Relaxed structures: OsGa2

One point defect at a time was put into OsGa2: Ga vacancy; Os vacancy; Ga-on-Os antisite. The perfect cell has 36 atoms. Its lattice was held, and the atoms relaxed.

OsGa2 (Fddd), relaxed in r2SCAN:
{"group": "Fddd", "origin": 2, "cell": {"a": 4.718, "b": 8.257, "c": 8.705}, "sites": [["Ga", "16f", 0.125, 0.2924, 0.125], ["Os", "8b", 0.125, 0.125, 0.625]]}

A neutral Ga vacancy in OsGa2 (Fddd), 36-atom cell, relaxed in r2SCAN:
35
Lattice="0 8.2571 0 7.0768 0 4.3526 7.0768 0 -4.3526" pbc="T T T"
Os 7.092 4.109 -4.336
Ga 7.221 1.325 -4.15
Os 5.821 2.107 -2.176
Ga 8.256 3.304 -2.176
Ga 5.898 4.855 -2.181
Ga 10.614 4.855 -2.172
Os 8.256 6.14 -2.176
Ga 6.119 7.756 -2.189
Ga 10.394 7.756 -2.164
Ga 9.292 1.325 -0.203
Os 2.376 0.001 -0.075
Ga 4.718 1.345 0
Ga 2.383 2.702 0.007
Ga 7.053 2.702 -0.007
Ga 11.795 2.708 0
Os 4.718 4.148 0
Os 9.421 4.109 -0.016
Ga 2.366 5.498 0
Ga 7.07 5.498 0
Ga 11.795 5.53 0
Ga 0.025 6.868 0.008
Ga 4.718 6.899 0
Ga 9.411 6.868 -0.008
Os 11.795 8.232 0
Os 7.059 0.001 0.075
Ga 10.598 0.693 2.11
Ga 5.914 0.693 2.242
Os 3.615 2.107 2.176
Os 8.256 2.061 2.176
Ga 5.904 3.449 2.184
Ga 10.609 3.449 2.169
Ga 8.256 4.797 2.176
Os 5.912 6.184 2.183
Os 10.6 6.184 2.17
Ga 8.256 7.557 2.176

A neutral Ga vacancy in OsGa2 (Fddd), 36-atom cell, relaxed in PBEsol:
35
Lattice="0 8.2088 0 7.0696 0 4.3475 7.0696 0 -4.3475" pbc="T T T"
Os 7.086 4.086 -4.331
Ga 7.215 1.314 -4.138
Os 5.817 2.097 -2.171
Ga 8.248 3.27 -2.174
Ga 5.895 4.83 -2.178
Ga 10.601 4.83 -2.17
Os 8.248 6.108 -2.174
Ga 6.1 7.7 -2.183
Ga 10.395 7.7 -2.164
Ga 9.28 1.314 -0.21
Os 2.371 0 -0.071
Ga 4.713 1.337 0
Ga 2.383 2.695 0.003
Ga 7.043 2.695 -0.003
Ga 11.783 2.687 0
Os 4.713 4.125 0
Os 9.409 4.086 -0.017
Ga 2.364 5.467 0
Ga 7.062 5.467 0
Ga 11.783 5.487 0
Ga 0.023 6.827 0.007
Ga 9.403 6.827 -0.007
Ga 4.713 6.86 0
Os 11.783 8.178 0
Os 7.055 0 0.071
Ga 10.584 0.694 2.105
Ga 5.912 0.694 2.242
Os 3.609 2.097 2.171
Os 8.248 2.051 2.174
Ga 5.896 3.43 2.184
Ga 10.6 3.43 2.163
Ga 8.248 4.773 2.174
Os 5.902 6.153 2.18
Os 10.594 6.153 2.167
Ga 8.248 7.515 2.174

A neutral Os vacancy in OsGa2 (Fddd), 36-atom cell, relaxed in r2SCAN:
{"group": "C222", "cell": {"a": 8.705, "b": 14.154, "c": 8.257}, "sites": [["Ga", "4i", 0, 0, 0.3342], ["Ga", "4j", 0, 0.5, 0.1706], ["Ga", "4k", 0.25, 0.25, 0.5781], ["Ga", "4k", 0.25, 0.25, 0.9155], ["Ga", "8l", 0.0007, 0.1654, 0.167], ["Ga", "8l", 0.0023, 0.3312, 0.6699], ["Ga", "8l", 0.2427, 0.4199, 0.4245], ["Ga", "8l", 0.2489, 0.417, 0.0863], ["Os", "2a", 0, 0, 0], ["Os", "4g", 0, 0.3335, 0], ["Os", "4h", 0, 0.1648, 0.5], ["Os", "4k", 0.25, 0.25, 0.2523], ["Os", "8l", 0.2484, 0.4166, 0.7473]]}

A neutral Os vacancy in OsGa2 (Fddd), 36-atom cell, relaxed in PBEsol:
{"group": "C222", "cell": {"a": 8.695, "b": 14.139, "c": 8.209}, "sites": [["Ga", "4i", 0, 0, 0.3341], ["Ga", "4j", 0, 0.5, 0.1713], ["Ga", "4k", 0.25, 0.25, 0.5784], ["Ga", "4k", 0.25, 0.25, 0.9159], ["Ga", "8l", 0.0009, 0.1655, 0.1669], ["Ga", "8l", 0.0024, 0.3312, 0.6697], ["Ga", "8l", 0.2424, 0.42, 0.424], ["Ga", "8l", 0.249, 0.417, 0.086], ["Os", "2a", 0, 0, 0], ["Os", "4g", 0, 0.3335, 0], ["Os", "4h", 0, 0.1649, 0.5], ["Os", "4k", 0.25, 0.25, 0.2523], ["Os", "8l", 0.2487, 0.4166, 0.7476]]}

A neutral Ga-on-Os antisite in OsGa2 (Fddd), 36-atom cell, relaxed in r2SCAN:
{"group": "C222", "cell": {"a": 8.705, "b": 14.154, "c": 8.257}, "sites": [["Ga", "2c", 0, 0.5, 0.5], ["Ga", "4i", 0, 0, 0.3307], ["Ga", "4j", 0, 0.5, 0.1609], ["Ga", "4k", 0.25, 0.25, 0.5845], ["Ga", "4k", 0.25, 0.25, 0.918], ["Ga", "8l", 0.0012, 0.1665, 0.1654], ["Ga", "8l", 0.0016, 0.3316, 0.6722], ["Ga", "8l", 0.2463, 0.0837, 0.4197], ["Ga", "8l", 0.2491, 0.0831, 0.0852], ["Os", "2a", 0, 0, 0], ["Os", "4g", 0, 0.335, 0], ["Os", "4h", 0, 0.1695, 0.5], ["Os", "4k", 0.25, 0.25, 0.2505], ["Os", "8l", 0.2474, 0.0843, 0.7517]]}

A neutral Ga-on-Os antisite in OsGa2 (Fddd), 36-atom cell, relaxed in PBEsol:
{"group": "C222", "cell": {"a": 8.695, "b": 14.139, "c": 8.209}, "sites": [["Ga", "2c", 0, 0.5, 0.5], ["Ga", "4i", 0, 0, 0.331], ["Ga", "4j", 0, 0.5, 0.1615], ["Ga", "4k", 0.25, 0.25, 0.5842], ["Ga", "4k", 0.25, 0.25, 0.9179], ["Ga", "8l", 0.0012, 0.1664, 0.1654], ["Ga", "8l", 0.0016, 0.3314, 0.6723], ["Ga", "8l", 0.2464, 0.0837, 0.4196], ["Ga", "8l", 0.2492, 0.0831, 0.0852], ["Os", "2a", 0, 0, 0], ["Os", "4g", 0, 0.335, 0], ["Os", "4h", 0, 0.1695, 0.5], ["Os", "4k", 0.25, 0.25, 0.2505], ["Os", "8l", 0.2475, 0.0842, 0.7516]]}
